Orthorhombic Fe2YO from first principles

Fe2YO was built from Fe2BiO (I41/amd) by replacing Bi by In, then replacing In by Y.

We optimised the atoms and lattice with plane-wave PBEsol in VASP, keeping the symmetry.

Computing times, on virtual CPUs of a shared AMD EPYC server
Method | k-points | One run
PBEsol (VASP) | 10×10×10 | not given
PBEsol+DMFT (w2dynamics) | 8×8×8 | 12 min on 8 CPUs
One run is the wall time to compute the 8-atom cell from scratch, at fixed geometry with those k-points, plus any analysis of its bands, orbitals and charges, which differs between methods. DMFT's k-points and times are for primitive cells, which can have fewer atoms, and one run covers its bands and all the iterations of its loop.

The cell's proportions changed by 158% as it relaxed. The density of states is a broadened average over interpolated bands, and can be 20% or more from the value at the Fermi level itself. Bulk Fe2YO was computed with one antiparallel order, which can lower its symmetry. At its relaxed geometry under PBEsol, the parallel order ends within 15 meV per magnetic atom, so the true order is left open.

Orthorhombic, Imma (No. 74), with a = 4.872 Å, b = 6.936 Å, c = 6.546 Å
O 4e (0, 1/4, 0.523)
Fe 4d (1/4, 1/4, 3/4), 4b (0, 0, 1/2)
Y 4e (0, 1/4, 0.099)

Method | Formation energy (eV/atom) | Spin moment per atom (μB) | Volume per atom (Å³) | Density of states at E_F (states/eV per atom)
PBEsol | −0.557 | 0.15 | 13.82 | 0.54

It has no band gap in PBEsol, and the states at the Fermi level are mainly Fe d. In GPAW, PBEsol gives a formation energy of −0.507 eV/atom. BEEF-vdW in the program VASP has no result, as its relaxation didn't settle in 14 steps. The machine-learned potential PET-OMat-S has no result, as it relaxes the parent to another structure. Dynamical mean-field theory (PBEsol+DMFT in w2dynamics; U = 7.2 eV and J = 0.82 eV on Fe d; a static U of 8 eV on O p) describes the paramagnet at 600 K. Such results depend on U and J, and some true Mott insulators stay metals. The paramagnet is a metal whose quasiparticles are damped, so its mass enhancement is rough. It has a mass enhancement of 2.8 and unscreened d moments of up to 1.3 μB.